Relaxed structures: Fe3AlSi2

Films of Fe3AlSi2 with (110) faces were cut to different thicknesses. Each has the bulk's composition, and bare surfaces. Indices refer to the conventional cell of the ordered crystal (P4/mmm). The in-plane lattice was held at the bulk's, and all atoms relaxed.

The (110) surface of Fe3AlSi2 (P4/mmm), 3.9 Å film, spin-polarized, relaxed in r2SCAN:
12
Lattice="8.3131 0 0 0 3.9001 0 0 0 14.9499" pbc="T T F"
Si 1.334 0 6.103
Si 6.979 0 6.103
Al 4.157 0 6.224
Fe 2.582 1.95 6.619
Fe 5.731 1.95 6.619
Fe 0 1.95 6.684
Fe 0 0 8.266
Fe 2.582 0 8.331
Fe 5.731 0 8.331
Al 4.157 1.95 8.726
Si 1.334 1.95 8.847
Si 6.979 1.95 8.847

The (110) surface of Fe3AlSi2 (P4/mmm), 3.9 Å film, spin-polarized, relaxed in PBEsol:
12
Lattice="8.3264 0 0 0 3.8997 0 0 0 14.9499" pbc="T T F"
Si 1.297 0 6.288
Al 4.163 0 6.296
Si 7.03 0 6.288
Fe 0 1.95 6.603
Fe 2.607 1.95 6.64
Fe 5.719 1.95 6.64
Fe 0 0 8.347
Fe 2.607 0 8.31
Fe 5.719 0 8.31
Si 1.297 1.95 8.661
Al 4.163 1.95 8.654
Si 7.03 1.95 8.661

The (110) surface of Fe3AlSi2 (P4/mmm), 5.8 Å film, spin-polarized, relaxed in r2SCAN (doubtful):
18
Lattice="8.3131 0 0 0 3.9001 0 0 0 16.8997" pbc="T T F"
Si 1.292 0 6.429
Al 4.157 0 6.401
Si 7.021 0 6.429
Fe 2.662 1.95 6.395
Fe 5.651 1.95 6.395
Fe 0 1.95 6.509
Fe 0 0 8.45
Fe 2.664 0 8.45
Fe 5.649 0 8.45
Si 1.34 1.95 8.45
Al 4.157 1.95 8.45
Si 6.973 1.95 8.45
Fe 0 1.95 10.391
Si 1.292 0 10.47
Al 4.157 0 10.499
Si 7.021 0 10.47
Fe 2.662 1.95 10.505
Fe 5.651 1.95 10.505

The (110) surface of Fe3AlSi2 (P4/mmm), 5.8 Å film, spin-polarized, relaxed in PBEsol:
18
Lattice="8.3264 0 0 0 3.8997 0 0 0 16.8997" pbc="T T F"
Si 1.346 0 6.425
Al 4.163 0 6.387
Si 6.98 0 6.425
Fe 2.633 1.95 6.537
Fe 5.694 1.95 6.537
Fe 0 1.95 6.574
Fe 0 0 8.45
Fe 2.663 0 8.45
Fe 5.663 0 8.45
Si 1.366 1.95 8.45
Al 4.163 1.95 8.45
Si 6.96 1.95 8.45
Fe 0 1.95 10.326
Fe 2.633 1.95 10.363
Fe 5.694 1.95 10.363
Si 1.346 0 10.475
Al 4.163 0 10.513
Si 6.98 0 10.475

The (110) surface of Fe3AlSi2 (P4/mmm), 7.8 Å film, spin-polarized, relaxed in r2SCAN:
24
Lattice="8.3131 0 0 0 3.9001 0 0 0 18.8496" pbc="T T F"
Si 1.369 0 6.436
Al 4.157 0 6.363
Si 6.944 0 6.436
Fe 2.618 1.95 6.42
Fe 5.695 1.95 6.42
Fe 0 1.95 6.518
Fe 0 0 8.434
Fe 2.674 0 8.415
Fe 5.639 0 8.415
Al 4.157 1.95 8.421
Si 1.396 1.95 8.511
Si 6.917 1.95 8.511
Si 1.396 0 10.338
Si 6.917 0 10.338
Al 4.157 0 10.428
Fe 0 1.95 10.415
Fe 2.674 1.95 10.434
Fe 5.639 1.95 10.434
Fe 0 0 12.331
Fe 2.618 0 12.43
Fe 5.695 0 12.43
Si 1.369 1.95 12.414
Si 6.944 1.95 12.414
Al 4.157 1.95 12.487

The (110) surface of Fe3AlSi2 (P4/mmm), 7.8 Å film, spin-polarized, relaxed in PBEsol:
24
Lattice="8.3264 0 0 0 3.8997 0 0 0 18.8496" pbc="T T F"
Si 1.337 0 6.43
Al 4.163 0 6.382
Si 6.99 0 6.43
Fe 2.618 1.95 6.517
Fe 5.709 1.95 6.517
Fe 0 1.95 6.594
Fe 2.673 0 8.444
Fe 5.654 0 8.444
Al 4.163 1.95 8.431
Fe 0 0 8.479
Si 1.386 1.95 8.475
Si 6.94 1.95 8.475
Si 1.386 0 10.374
Al 4.163 0 10.419
Si 6.94 0 10.374
Fe 0 1.95 10.37
Fe 2.673 1.95 10.406
Fe 5.654 1.95 10.406
Fe 0 0 12.256
Fe 2.618 0 12.332
Fe 5.709 0 12.332
Si 1.337 1.95 12.419
Si 6.99 1.95 12.419
Al 4.163 1.95 12.468
